Relaxed structures: NbMnCoAl

In NbMnCoAl, every Al atom was replaced by Ga, In or Tl. Each began in the structure of NbMnCoAl, and the atoms and the lattice relaxed within its symmetry.

NbMnCoIn (F-43m), held on the lattice of NbMnCoAl, relaxed in PBEsol:
{"group": "F-43m", "cell": {"a": 5.88}, "sites": [["Co", "4d", 0.25, 0.25, 0.75], ["In", "4b", 0, 0, 0.5], ["Mn", "4c", 0.25, 0.25, 0.25], ["Nb", "4a", 0, 0, 0]]}
